Relaxed structures from a DFT study of interstitial Cl in In2O3 (Ia-3)

They can include metastable forms and reference structures, such as a clean host or a free molecule. Learned potentials proposed many of the starting structures, and made any amorphous part.

A periodic cell (ClIn32O48, charge +1), relaxed in r2SCAN:
81
Lattice="0 0 -10.1568 0 10.1568 0 10.1568 0 0" pbc="T T T"
In 7.597 2.194 -10.15
In 2.528 2.887 -10.143
In 0.011 0.124 -10.023
In 3 7.84 -9.767
O 3.64 1.352 -9.166
O 6.515 3.735 -9.168
O 8.77 8.825 -9.193
O 1.517 6.332 -9.121
O 9.147 1.457 -8.77
O 0.943 3.619 -8.806
O 8.822 6.063 -8.775
O 6.024 6.513 -8.812
O 6.418 0.985 -8.725
O 3.743 4.09 -8.717
O 4.333 8.883 -8.653
O 1.447 9.169 -8.717
In 0.023 7.609 -7.957
In 5.079 2.535 -7.937
In 2.906 0.05 -7.551
In 2.203 4.992 -7.566
In 7.267 5.085 -7.621
In 7.935 10.143 -7.61
In 10.133 2.527 -7.243
In 5.118 7.595 -7.182
O 1.323 0.958 -6.482
O 8.786 4.084 -6.533
O 3.722 6.039 -6.495
O 6.411 9.202 -6.472
O 4.105 1.443 -6.369
O 6.026 3.66 -6.416
O 0.953 6.465 -6.424
O 9.187 8.713 -6.435
O 8.711 1.321 -6.039
O 1.405 3.695 -6.031
O 6.475 6.39 -6.035
O 3.634 8.8 -6.01
In 7.577 2.855 -5.095
In 10.119 5.014 -5.112
In 5.037 5.052 -5.065
In 2.512 7.246 -5.076
In 7.559 7.964 -5.112
In 10.134 10.148 -5.082
In 2.515 2.18 -5.04
In 5.063 10.148 -5.048
O 8.613 6.327 -4.243
O 6.479 1.325 -4.095
O 3.607 3.728 -4.089
O 1.392 8.771 -4.082
O 9.146 3.612 -3.753
O 0.949 1.391 -3.72
O 6.365 4.076 -3.669
O 1.283 5.99 -3.69
O 4.056 6.482 -3.709
O 6.004 8.714 -3.718
O 8.736 9.175 -3.737
O 3.724 0.945 -3.622
In 9.981 7.505 -3.152
In 5.047 2.533 -2.882
In 7.878 5.02 -2.569
In 2.84 5.076 -2.514
In 2.194 10.154 -2.537
In 7.271 10.152 -2.532
In 10.121 2.519 -2.204
In 5.052 7.603 -2.19
O 0.418 9.011 -1.621
O 9.037 6.437 -1.477
O 8.794 0.974 -1.394
O 1.302 4.099 -1.408
O 6.375 6.031 -1.432
O 6.038 1.444 -1.349
O 4.074 3.633 -1.339
O 3.642 9.147 -1.316
O 1.427 1.32 -0.954
O 8.692 3.711 -0.983
O 6.459 8.828 -0.965
O 3.713 6.372 -0.909
Cl 0.971 7.632 -0.778
In 5.079 0.078 -0.023
In 5.114 5.014 -0.005
In 10.088 5.01 0.001
In 7.596 7.285 -0.03

A periodic cell (ClIn32O48, charge +2, atomic moments summing to 0.9 μB), relaxed in r2SCAN:
81
Lattice="0 0 -10.1568 0 10.1568 0 10.1568 0 0" pbc="T T T"
In 0.082 5.096 -10.151
In 7.623 7.28 -10.151
In 7.611 2.102 -10.102
In 2.547 2.855 -10.138
In 5.023 5.076 -10.087
In 0.012 10.13 -10.149
O 3.672 1.334 -9.187
O 6.517 3.722 -9.193
O 1.45 6.425 -9.191
O 8.738 8.793 -9.203
O 9.216 1.395 -8.807
O 0.996 3.648 -8.81
O 8.845 6.041 -8.769
O 4.093 8.74 -8.849
O 6.407 0.948 -8.732
O 3.752 4.087 -8.69
O 6.071 6.492 -8.749
O 1.344 9.172 -8.734
In 5.096 2.528 -7.95
In 0.02 7.608 -7.947
In 7.984 0.025 -7.664
In 7.352 5.026 -7.654
In 2.87 0.015 -7.642
In 2.206 5.078 -7.638
In 0.022 2.518 -7.292
In 5.015 7.665 -7.327
O 6.349 9.269 -6.596
O 1.342 0.955 -6.506
O 3.751 6.068 -6.532
O 9.204 8.808 -6.471
O 4.111 1.443 -6.421
O 6.08 3.703 -6.389
O 8.864 4.087 -6.449
O 1.006 6.47 -6.424
O 1.502 3.688 -6.083
O 6.525 6.519 -6.131
O 3.631 8.829 -6.061
O 8.73 1.335 -6.032
In 7.571 8.295 -5.19
In 0.024 0.008 -5.08
In 5.028 0.023 -5.084
In 2.538 2.144 -5.08
In 0.174 4.938 -5.063
In 4.934 4.999 -5.131
In 2.533 7.288 -5.086
In 7.632 2.846 -5.046
O 8.973 6.66 -4.656
Cl 7.603 5.75 -4.275
O 6.481 1.335 -4.098
O 3.605 3.701 -4.085
O 1.41 8.803 -4.103
O 4.116 6.466 -3.763
O 6.024 8.75 -3.767
O 0.958 1.42 -3.734
O 3.709 0.942 -3.648
O 9.17 3.683 -3.617
O 6.345 4.05 -3.564
O 1.328 6.038 -3.634
O 8.811 9.168 -3.641
In 0.019 7.617 -2.862
In 5.004 2.476 -2.843
In 2.892 5.068 -2.511
In 2.189 10.124 -2.532
In 7.265 10.152 -2.522
In 5.081 7.591 -2.214
In 0.051 2.485 -2.149
In 7.832 4.733 -2.088
O 9.133 6.398 -1.453
O 8.818 0.937 -1.42
O 1.356 4.088 -1.423
O 3.741 9.163 -1.449
O 6.053 1.414 -1.332
O 4.108 3.642 -1.31
O 6.381 6.002 -1.315
O 0.955 8.698 -1.331
O 1.451 1.297 -0.955
O 3.657 6.415 -0.97
O 6.493 8.782 -0.99
O 8.859 3.598 -0.756
In 2.543 7.962 -0.012
In 5.063 10.145 -0.02

A periodic cell (ClIn32O48, charge +3), relaxed in HSE06:
81
Lattice="0 0 -10.1568 0 10.1568 0 10.1568 0 0" pbc="T T T"
In 0.015 5.087 -10.155
In 0.023 0.009 -10.12
In 7.603 2.204 -10.124
In 5.093 5.094 -10.146
In 2.574 7.946 -10.124
O 3.715 1.395 -9.265
O 8.75 8.773 -9.257
O 6.511 3.747 -9.167
O 1.433 6.429 -9.166
O 1.018 3.678 -8.846
O 6.061 6.51 -8.794
O 4.134 8.749 -8.82
O 6.428 0.967 -8.749
O 3.755 4.132 -8.727
O 8.799 5.994 -8.745
O 9.17 1.367 -8.629
O 1.306 9.216 -8.53
In 10.079 7.511 -8.072
In 5.128 2.598 -7.985
In 3.047 0.098 -7.749
In 7.89 10.014 -7.74
In 2.253 5.143 -7.636
In 7.273 5.093 -7.598
In 0.074 2.633 -7.323
In 5.085 7.622 -7.274
O 1.466 1.063 -6.547
O 4.203 1.446 -6.469
O 8.83 4.068 -6.479
O 3.763 6.08 -6.477
O 9.142 8.76 -6.492
O 6.399 9.195 -6.482
O 6.06 3.703 -6.402
O 0.981 6.74 -6.354
O 1.45 3.828 -6.078
O 6.513 6.457 -6.032
O 3.469 8.888 -6.048
In 0.906 9.297 -5.965
O 8.99 1.495 -5.676
In 2.679 2.302 -5.213
In 5.047 0.02 -5.064
In 0.012 5.109 -5.051
In 5.118 5.113 -5.055
In 7.544 3.045 -4.991
In 2.665 7.17 -4.964
In 7.589 7.966 -4.996
Cl 9.627 0.81 -4.41
O 6.491 1.382 -4.133
O 3.683 3.764 -4.12
O 8.755 6.39 -4.123
O 1.482 8.794 -4.04
O 0.76 1.564 -3.847
O 3.596 1.031 -3.699
O 9.184 3.674 -3.67
O 4.169 6.469 -3.679
O 5.948 8.785 -3.733
O 6.4 4.163 -3.593
O 1.369 6.042 -3.627
O 8.673 8.989 -3.452
In 5.069 2.554 -2.874
In 10.152 7.602 -2.834
In 2.906 5.076 -2.503
In 7.969 5.113 -2.507
In 2.255 10.109 -2.476
In 7.241 10.153 -2.487
In 5.095 7.621 -2.16
In 10.097 2.643 -2.036
O 6.055 1.435 -1.361
O 1.351 4.124 -1.403
O 6.425 6.057 -1.407
O 3.758 9.18 -1.393
O 8.826 0.997 -1.337
O 4.118 3.673 -1.345
O 9.207 6.483 -1.317
O 1.01 8.74 -1.274
O 1.423 1.353 -1.044
O 8.704 3.767 -0.887
O 3.666 6.426 -0.944
O 6.49 8.813 -0.947
In 5.109 0.013 -0.037
In 2.574 2.915 -0.027
In 7.595 7.247 -0.029

A periodic cell (ClIn32O48, charge +2, net moment 1 μB), relaxed in HSE06:
81
Lattice="0 0 -10.1568 0 10.1568 0 10.1568 0 0" pbc="T T T"
In 0.018 0.007 -10.127
In 7.615 2.201 -10.138
In 2.556 2.905 -10.12
In 0.006 5.072 -10.118
In 5.084 5.087 -10.135
In 7.606 7.28 -10.147
In 2.573 7.95 -10.128
O 3.706 1.365 -9.218
O 6.506 3.744 -9.169
O 1.448 6.402 -9.174
O 8.748 8.804 -9.199
O 6.414 0.975 -8.753
O 9.193 1.406 -8.798
O 0.969 3.664 -8.783
O 6.054 6.508 -8.802
O 4.146 8.734 -8.83
O 3.738 4.118 -8.713
O 8.802 6.024 -8.731
O 1.352 9.166 -8.669
In 10.146 7.535 -8.052
In 5.102 2.562 -7.969
In 3.006 0.027 -7.707
In 7.902 10.122 -7.677
In 2.202 5.073 -7.596
In 7.266 5.081 -7.613
In 10.113 2.574 -7.286
In 5.068 7.605 -7.278
O 1.448 0.987 -6.607
O 3.75 6.036 -6.491
O 9.138 8.654 -6.486
O 6.402 9.16 -6.506
O 4.16 1.426 -6.429
O 6.021 3.694 -6.419
O 8.814 4.136 -6.445
O 0.982 6.565 -6.382
O 8.466 1.392 -6.164
O 1.401 3.722 -6.032
O 6.499 6.405 -6.043
O 3.613 8.826 -6.044
In 0.602 9.519 -5.659
In 5.089 0.011 -5.073
In 2.626 2.247 -5.124
In 7.526 2.986 -5.055
In 0.01 5.107 -5.052
In 5.091 5.084 -5.059
In 7.563 7.938 -5.111
In 2.649 7.189 -5.033
Cl 9.72 1.323 -4.643
O 6.487 1.37 -4.081
O 3.672 3.756 -4.091
O 8.759 6.544 -4.053
O 1.527 8.763 -4.029
O 3.703 0.983 -3.671
O 9.187 3.787 -3.65
O 4.165 6.494 -3.701
O 6.101 8.76 -3.732
O 1.044 1.548 -3.596
O 6.415 4.147 -3.617
O 1.388 6.028 -3.637
O 8.841 9.056 -3.563
In 5.074 2.555 -2.858
In 0.117 7.533 -2.772
In 2.243 0.027 -2.454
In 7.255 0.05 -2.508
In 2.919 5.071 -2.494
In 7.955 5.117 -2.489
In 5.11 7.63 -2.176
In 10.145 2.636 -2.054
O 8.835 0.979 -1.426
O 1.365 4.141 -1.365
O 6.428 6.068 -1.395
O 3.77 9.188 -1.411
O 6.059 1.452 -1.333
O 4.118 3.662 -1.319
O 9.209 6.497 -1.293
O 1.018 8.75 -1.307
O 3.677 6.433 -0.958
O 6.525 8.832 -0.975
O 1.43 1.358 -0.922
O 8.716 3.76 -0.903
In 5.106 0.012 -0.022

A periodic cell (ClIn32O48, charge +1), relaxed in HSE06:
81
Lattice="0 0 -10.1568 0 10.1568 0 10.1568 0 0" pbc="T T T"
In 7.555 2.187 -10.116
In 2.621 2.904 -10.115
In 0.003 5.175 -10.122
In 7.603 7.303 -10.15
In 2.572 7.945 -10.15
In 0.016 10.073 -10.122
O 3.696 1.341 -9.187
O 6.48 3.75 -9.186
O 1.445 6.433 -9.168
O 8.73 8.815 -9.168
O 9.208 1.434 -8.858
O 0.967 3.656 -8.858
O 6.045 6.514 -8.822
O 4.131 8.734 -8.821
O 6.42 0.967 -8.721
O 3.755 4.124 -8.722
O 8.809 6.086 -8.729
O 1.366 9.161 -8.728
In 5.087 2.545 -7.975
In 0.009 7.624 -7.974
In 7.963 0.008 -7.625
In 2.212 5.083 -7.624
In 7.259 5.105 -7.637
In 2.916 10.143 -7.637
In 0.01 2.545 -7.313
In 5.088 7.623 -7.268
O 1.367 0.984 -6.572
O 8.808 4.107 -6.571
O 3.745 6.056 -6.505
O 6.43 9.191 -6.503
O 4.164 1.401 -6.446
O 6.01 3.689 -6.447
O 1.001 6.547 -6.449
O 9.175 8.7 -6.448
O 8.742 1.331 -6.098
O 1.433 3.76 -6.097
O 6.507 6.427 -6.051
O 3.669 8.82 -6.051
In 2.654 2.213 -5.19
In 7.52 2.878 -5.191
In 10.119 5.206 -5.198
In 0.057 10.042 -5.198
In 5.073 5.104 -5.071
In 2.569 7.259 -5.08
In 7.607 7.988 -5.079
In 5.102 10.144 -5.071
O 6.53 1.357 -4.122
O 3.646 3.734 -4.122
O 8.724 6.491 -4.108
O 1.451 8.754 -4.108
O 1.206 1.19 -3.895
Cl 0.008 2.546 -3.895
O 8.97 3.899 -3.894
O 3.8 0.961 -3.653
O 6.377 4.131 -3.654
O 1.317 6.008 -3.683
O 4.103 6.505 -3.729
O 6.072 8.743 -3.728
O 8.858 9.238 -3.684
In 5.088 2.545 -2.885
In 0.009 7.624 -2.891
In 7.31 0.019 -2.557
In 2.866 5.072 -2.558
In 7.894 5.165 -2.539
In 2.281 10.083 -2.539
In 5.088 7.624 -2.205
In 0.011 2.545 -1.524
O 6.066 1.426 -1.351
O 4.11 3.665 -1.351
O 6.4 6.083 -1.406
O 3.776 9.165 -1.406
O 8.812 0.933 -1.323
O 1.365 4.158 -1.321
O 9.172 6.53 -1.343
O 1.004 8.717 -1.342
O 3.649 6.413 -0.986
O 6.526 8.835 -0.985
O 1.521 1.282 -0.914
O 8.656 3.809 -0.916
In 5.069 5.098 -0.007
In 5.107 10.15 -0.007

A periodic cell (ClIn32O48, net moment 1 μB), relaxed in HSE06:
81
Lattice="0 0 -10.1568 0 10.1568 0 10.1568 0 0" pbc="T T T"
In 5.155 10.068 -10.154
In 0.04 0.037 -10.123
In 2.525 7.963 -10.146
O 4.086 1.682 -9.782
O 6.491 3.745 -9.204
O 1.394 6.443 -9.219
O 8.724 8.837 -9.19
O 9.176 1.427 -8.802
O 0.804 3.832 -8.84
O 3.705 4.166 -8.801
O 6.027 6.52 -8.834
O 6.433 0.949 -8.726
O 8.754 6.08 -8.741
O 4.079 8.786 -8.742
O 1.305 9.085 -8.669
Cl 2.209 1.644 -8.495
In 5.062 2.534 -7.99
In 10.101 7.591 -7.954
In 2.144 5.077 -7.664
In 7.252 5.063 -7.639
In 7.962 10.142 -7.604
In 10.127 2.546 -7.276
In 5.095 7.572 -7.26
In 2.778 9.815 -7.314
O 4.13 1.306 -6.466
O 6.018 3.628 -6.452
O 8.776 4.106 -6.509
O 3.699 6.021 -6.525
O 6.42 9.148 -6.499
O 0.945 6.476 -6.426
O 9.153 8.708 -6.394
O 1.302 0.798 -6.276
O 8.715 1.339 -6.05
O 1.39 3.682 -6.077
O 6.488 6.378 -6.054
O 3.74 8.681 -5.891
In 5.13 0.002 -5.068
In 2.521 2.142 -5.085
In 7.596 2.879 -5.1
In 5.045 5.038 -5.118
In 10.131 5.051 -5.094
In 2.498 7.202 -5.052
In 7.604 7.923 -5.075
In 10.081 10.136 -4.984
O 3.632 3.703 -4.164
O 6.522 1.334 -4.108
O 8.73 6.406 -4.11
O 1.421 8.777 -4.068
O 9.155 3.649 -3.759
O 4.114 6.476 -3.76
O 3.747 0.956 -3.66
O 0.95 1.42 -3.7
O 6.397 4.101 -3.692
O 1.311 6.029 -3.674
O 6.063 8.726 -3.727
O 8.793 9.148 -3.616
In 5.08 2.528 -2.9
In 0.005 7.614 -2.863
In 2.89 5.11 -2.608
In 7.927 5.076 -2.567
In 2.195 0.014 -2.524
In 7.288 0.006 -2.528
In 10.118 2.541 -2.213
In 5.06 7.613 -2.218
O 4.138 3.773 -1.461
O 1.284 4.199 -1.522
O 8.822 0.963 -1.4
O 6.086 1.421 -1.371
O 6.413 6.065 -1.439
O 9.148 6.526 -1.361
O 3.74 9.177 -1.4
O 0.969 8.761 -1.315
O 1.419 1.407 -1.03
O 8.697 3.747 -1.006
O 3.639 6.445 -0.99
O 6.51 8.796 -0.993
In 2.507 3.112 -0.208
In 7.616 2.195 -0.002
In 5.08 5.107 -0.023
In 10.092 5.138 -0.035
In 7.61 7.294 -0.003

A periodic cell (ClIn32O48, charge -1), relaxed in HSE06:
81
Lattice="0 0 -10.1568 0 10.1568 0 10.1568 0 0" pbc="T T T"
In 0.057 0.057 -10.106
O 4.067 1.526 -9.614
O 6.499 3.763 -9.223
O 1.416 6.484 -9.225
O 8.749 8.854 -9.201
O 9.125 1.46 -8.824
O 3.668 4.161 -8.832
O 6.001 6.525 -8.845
O 4.111 8.764 -8.792
O 6.485 0.936 -8.746
O 8.724 6.146 -8.734
O 1.338 9.122 -8.7
O 0.56 4.056 -8.647
Cl 1.827 1.818 -8.343
In 5.065 2.503 -8.051
In 10.138 7.616 -7.961
In 2.112 5.065 -7.66
In 7.227 5.092 -7.655
In 7.978 10.151 -7.618
In 2.881 9.957 -7.472
In 9.964 2.683 -7.279
In 5.072 7.578 -7.27
O 4.159 1.328 -6.496
O 5.996 3.624 -6.484
O 3.679 5.996 -6.537
O 6.432 9.151 -6.515
O 8.69 4.189 -6.426
O 0.94 6.497 -6.4
O 9.152 8.715 -6.405
O 1.515 0.559 -6.102
O 8.763 1.368 -6.051
O 6.458 6.388 -6.06
O 1.331 3.667 -6.005
O 3.738 8.688 -5.969
In 2.504 2.112 -5.097
In 7.579 2.892 -5.091
In 5.022 5.021 -5.141
In 10.136 5.064 -5.057
In 2.507 7.225 -5.068
In 7.602 7.919 -5.094
In 5.107 10.136 -5.097
In 10.115 10.113 -4.991
O 6.526 1.318 -4.162
O 3.625 3.679 -4.168
O 8.72 6.414 -4.096
O 1.429 8.724 -4.015
O 4.104 6.457 -3.773
O 3.763 0.94 -3.665
O 0.937 1.416 -3.677
O 9.153 3.647 -3.731
O 6.389 4.103 -3.705
O 6.067 8.72 -3.748
O 1.318 6.001 -3.638
O 8.804 9.147 -3.638
In 5.094 2.508 -2.935
In 0.008 7.606 -2.849
In 7.314 0.007 -2.556
In 2.893 5.072 -2.584
In 7.92 5.068 -2.561
In 2.202 10.139 -2.545
In 10.151 2.543 -2.184
In 5.069 7.602 -2.242
O 4.192 3.74 -1.475
O 8.855 0.96 -1.413
O 6.149 1.429 -1.44
O 1.369 4.112 -1.401
O 6.415 6.067 -1.443
O 9.148 6.524 -1.359
O 3.757 9.152 -1.446
O 0.962 8.748 -1.307
O 1.461 1.339 -1.038
O 8.716 3.757 -1.011
O 3.648 6.433 -1.009
O 6.524 8.804 -1.014
In 2.685 2.887 -0.202
In 7.618 2.201 -0.023
In 5.066 5.106 -0.027
In 10.113 5.17 -0.046
In 7.607 7.313 0.001
In 2.544 7.978 -0.011
In 5.17 10.117 -0.049

A periodic cell (ClIn32O48, charge +3), relaxed in DD-RSH-CAM:
81
Lattice="0 0 -10.1568 0 10.1568 0 10.1568 0 0" pbc="T T T"
In 0.025 0.005 -10.13
In 7.595 2.202 -10.127
In 0.012 5.093 -10.146
In 5.09 5.094 -10.146
In 2.573 7.947 -10.129
O 3.713 1.39 -9.253
O 8.759 8.764 -9.262
O 6.499 3.739 -9.165
O 1.431 6.429 -9.168
O 6.429 0.965 -8.767
O 1.017 3.683 -8.839
O 6.063 6.5 -8.789
O 4.136 8.749 -8.82
O 3.747 4.126 -8.735
O 8.8 6.008 -8.742
O 9.167 1.355 -8.614
O 1.321 9.209 -8.581
In 10.098 7.517 -8.074
In 5.123 2.594 -7.987
In 7.879 9.992 -7.77
In 3.046 0.075 -7.743
In 2.249 5.138 -7.635
In 7.271 5.094 -7.6
In 0.075 2.634 -7.323
In 5.083 7.618 -7.271
O 1.476 1.042 -6.544
O 4.199 1.439 -6.475
O 8.823 4.068 -6.472
O 3.757 6.072 -6.477
O 9.152 8.762 -6.509
O 6.417 9.188 -6.484
O 6.058 3.713 -6.407
O 0.985 6.703 -6.368
O 1.447 3.806 -6.079
O 3.511 8.87 -6.056
O 6.503 6.461 -6.028
In 0.857 9.334 -5.917
O 9.043 1.561 -5.625
In 2.695 2.302 -5.221
In 5.058 0.02 -5.07
In 5.111 5.117 -5.055
In 7.533 3.063 -4.985
In 0.012 5.101 -5.047
In 2.66 7.169 -4.982
In 7.582 7.96 -4.989
Cl 9.657 0.864 -4.388
O 6.485 1.394 -4.14
O 3.69 3.761 -4.12
O 8.756 6.38 -4.123
O 1.49 8.791 -4.049
O 0.767 1.591 -3.84
O 3.592 1.031 -3.709
O 9.177 3.677 -3.651
O 4.155 6.469 -3.681
O 5.942 8.795 -3.728
O 6.397 4.168 -3.596
O 1.369 6.049 -3.636
O 8.652 8.964 -3.452
In 5.07 2.557 -2.875
In 10.14 7.598 -2.833
In 2.903 5.081 -2.505
In 7.966 5.114 -2.505
In 2.263 10.11 -2.474
In 7.243 10.14 -2.486
In 5.091 7.619 -2.163
In 10.098 2.657 -2.014
O 6.057 1.422 -1.372
O 1.354 4.13 -1.387
O 6.426 6.058 -1.401
O 3.754 9.177 -1.388
O 8.824 1.003 -1.329
O 4.113 3.677 -1.35
O 9.2 6.474 -1.317
O 1.013 8.747 -1.296
O 1.418 1.361 -1.05
O 3.672 6.43 -0.951
O 8.706 3.766 -0.875
O 6.481 8.806 -0.947
In 5.103 0.01 -0.038
In 2.577 2.915 -0.025
In 7.593 7.243 -0.028

A periodic cell (ClIn32O48, charge +2, net moment 1 μB), relaxed in DD-RSH-CAM:
81
Lattice="0 0 -10.1568 0 10.1568 0 10.1568 0 0" pbc="T T T"
In 0.01 0.002 -10.141
In 7.605 2.198 -10.136
In 2.555 2.901 -10.119
In -0.001 5.082 -10.096
In 5.083 5.083 -10.14
In 7.607 7.279 -10.149
In 2.575 7.941 -10.126
O 3.693 1.355 -9.208
O 6.491 3.737 -9.17
O 1.44 6.407 -9.16
O 8.747 8.805 -9.199
O 6.41 0.97 -8.775
O 9.2 1.408 -8.845
O 0.961 3.662 -8.765
O 6.053 6.496 -8.807
O 4.132 8.73 -8.825
O 3.729 4.107 -8.728
O 8.797 6.038 -8.729
O 1.346 9.165 -8.687
In 5.103 2.557 -7.983
In 10.147 7.546 -8.048
In 2.991 0.006 -7.694
In 7.9 10.151 -7.673
In 2.198 5.066 -7.595
In 7.263 5.076 -7.617
In 10.085 2.559 -7.279
In 5.069 7.595 -7.286
O 1.46 0.958 -6.561
O 3.742 6.027 -6.486
O 9.119 8.646 -6.49
O 6.406 9.15 -6.507
O 4.176 1.409 -6.448
O 6.022 3.691 -6.434
O 8.807 4.157 -6.427
O 0.982 6.569 -6.373
O 8.503 1.422 -6.24
O 6.482 6.404 -6.058
O 1.404 3.71 -6.04
O 3.64 8.81 -6.042
In 0.522 9.541 -5.628
In 2.677 2.26 -5.175
In 7.538 2.941 -5.095
In 5.1 5.078 -5.066
In 7.554 7.92 -5.123
In 5.093 10.151 -5.08
In 0.007 5.109 -5.047
In 2.647 7.194 -5.044
Cl 9.838 1.366 -4.498
O 6.47 1.36 -4.087
O 3.692 3.748 -4.099
O 8.768 6.56 -4.058
O 1.51 8.777 -4.04
O 3.676 0.987 -3.693
O 6.44 4.125 -3.652
O 4.163 6.487 -3.703
O 6.118 8.756 -3.729
O 1.036 1.621 -3.574
O 9.214 3.802 -3.619
O 1.401 6.035 -3.637
O 8.846 9.084 -3.527
In 5.08 2.559 -2.871
In 0.117 7.521 -2.774
In 2.262 0.003 -2.451
In 7.231 0.058 -2.496
In 2.921 5.071 -2.495
In 7.958 5.12 -2.506
In 5.116 7.618 -2.179
In 10.124 2.675 -1.984
O 8.822 0.997 -1.432
O 6.438 6.067 -1.398
O 3.774 9.176 -1.406
O 6.043 1.445 -1.341
O 4.113 3.671 -1.337
O 1.369 4.151 -1.332
O 9.209 6.489 -1.297
O 1.03 8.748 -1.318
O 3.684 6.433 -0.959
O 6.509 8.826 -0.974
O 1.427 1.36 -0.95
O 8.705 3.775 -0.873
In 5.098 0.005 -0.015

A periodic cell (ClIn32O48, charge +1), relaxed in DD-RSH-CAM:
81
Lattice="0 0 -10.1568 0 10.1568 0 10.1568 0 0" pbc="T T T"
In 7.605 7.301 -10.153
In 2.571 7.948 -10.153
In 7.551 2.184 -10.114
In 2.625 2.906 -10.114
In 0.005 5.176 -10.12
In 0.014 10.071 -10.12
O 3.702 1.347 -9.183
O 6.474 3.744 -9.182
O 1.438 6.439 -9.166
O 8.737 8.809 -9.166
O 9.204 1.428 -8.852
O 0.971 3.663 -8.852
O 6.05 6.508 -8.819
O 4.125 8.741 -8.818
O 6.422 0.968 -8.728
O 3.753 4.123 -8.729
O 8.807 6.089 -8.735
O 1.368 9.158 -8.735
In 5.087 2.545 -7.974
In 0.009 7.624 -7.973
In 7.961 0.005 -7.626
In 2.214 5.085 -7.626
In 7.259 5.105 -7.637
In 2.916 10.143 -7.637
In 0.01 2.545 -7.312
In 5.088 7.623 -7.27
O 1.369 0.983 -6.563
O 8.806 4.107 -6.562
O 3.742 6.059 -6.498
O 1 6.538 -6.452
O 9.175 8.709 -6.451
O 6.434 9.188 -6.496
O 4.157 1.398 -6.449
O 6.017 3.692 -6.449
O 8.744 1.336 -6.106
O 1.431 3.755 -6.105
O 6.499 6.431 -6.055
O 3.676 8.816 -6.055
In 2.652 2.211 -5.188
In 7.522 2.88 -5.189
In 10.126 5.202 -5.194
In 0.05 10.046 -5.193
In 5.074 5.102 -5.073
In 2.568 7.259 -5.081
In 7.608 7.987 -5.08
In 5.102 10.146 -5.072
O 6.524 1.361 -4.12
O 3.652 3.73 -4.121
O 8.733 6.493 -4.111
O 1.442 8.752 -4.11
O 1.197 1.195 -3.896
Cl 0.008 2.546 -3.888
O 8.979 3.894 -3.896
O 3.796 0.963 -3.661
O 6.381 4.128 -3.662
O 1.326 6.012 -3.688
O 4.101 6.499 -3.727
O 6.074 8.749 -3.726
O 8.849 9.234 -3.688
In 5.088 2.545 -2.887
In 0.009 7.624 -2.895
In 7.307 0.019 -2.553
In 2.869 5.072 -2.554
In 7.9 5.161 -2.543
In 2.275 10.088 -2.543
In 5.088 7.624 -2.205
In 0.01 2.545 -1.515
O 6.067 1.421 -1.353
O 4.11 3.671 -1.354
O 6.408 6.084 -1.406
O 3.768 9.164 -1.407
O 8.809 0.939 -1.312
O 1.369 4.152 -1.311
O 9.172 6.522 -1.348
O 1.004 8.726 -1.348
O 3.658 6.418 -0.985
O 6.517 8.829 -0.985
O 1.511 1.288 -0.912
O 8.666 3.802 -0.913
In 5.074 5.098 -0.009
In 5.102 10.15 -0.009

A periodic cell (ClIn32O48, net moment 1 μB), relaxed in DD-RSH-CAM:
81
Lattice="0 0 -10.1568 0 10.1568 0 10.1568 0 0" pbc="T T T"
In 0.032 0.038 -10.122
In 2.522 7.966 -10.149
O 4.147 1.7 -9.834
O 6.485 3.736 -9.195
O 1.391 6.453 -9.219
O 8.724 8.834 -9.185
O 9.174 1.424 -8.801
O 0.787 3.869 -8.815
O 3.697 4.165 -8.815
O 6.025 6.513 -8.826
O 6.441 0.942 -8.735
O 8.747 6.091 -8.745
O 4.082 8.795 -8.744
O 1.304 9.079 -8.67
Cl 2.178 1.652 -8.507
In 5.079 2.536 -7.983
In 10.105 7.595 -7.955
In 2.141 5.08 -7.663
In 7.251 5.07 -7.636
In 7.965 10.143 -7.602
In 10.122 2.561 -7.287
In 5.091 7.575 -7.256
In 2.776 9.83 -7.326
O 4.146 1.309 -6.477
O 6.023 3.642 -6.455
O 8.764 4.115 -6.495
O 3.696 6.015 -6.514
O 6.42 9.149 -6.489
O 0.944 6.467 -6.428
O 9.144 8.709 -6.397
O 1.345 0.762 -6.23
O 8.734 1.348 -6.059
O 1.37 3.663 -6.074
O 6.477 6.388 -6.056
O 3.727 8.679 -5.913
In 2.515 2.136 -5.078
In 7.604 2.882 -5.098
In 5.048 5.037 -5.116
In 10.128 5.053 -5.093
In 2.5 7.202 -5.052
In 7.6 7.928 -5.074
In 5.121 10.155 -5.072
In 10.09 10.127 -4.984
O 3.642 3.695 -4.166
O 6.511 1.34 -4.116
O 8.731 6.414 -4.104
O 1.411 8.759 -4.045
O 9.154 3.658 -3.751
O 4.11 6.468 -3.755
O 3.739 0.956 -3.668
O 0.942 1.412 -3.689
O 6.404 4.096 -3.697
O 1.319 6.023 -3.687
O 6.056 8.732 -3.723
O 8.787 9.153 -3.626
In 5.08 2.527 -2.908
In 0.002 7.613 -2.863
In 2.893 5.11 -2.612
In 7.931 5.074 -2.565
In 2.191 0.015 -2.52
In 7.283 0.008 -2.537
In 10.114 2.538 -2.21
In 5.062 7.607 -2.216
O 4.128 3.775 -1.466
O 1.297 4.198 -1.505
O 8.811 0.965 -1.394
O 6.088 1.411 -1.381
O 6.42 6.059 -1.429
O 9.152 6.519 -1.362
O 3.74 9.173 -1.391
O 0.968 8.773 -1.311
O 1.407 1.411 -1.043
O 8.704 3.742 -1.008
O 3.653 6.452 -0.991
O 6.513 8.785 -0.999
In 2.512 3.113 -0.212
In 7.613 2.191 -0.006
In 5.077 5.107 -0.02
In 10.088 5.143 -0.03
In 7.611 7.288 -0.002
In 5.171 10.045 0
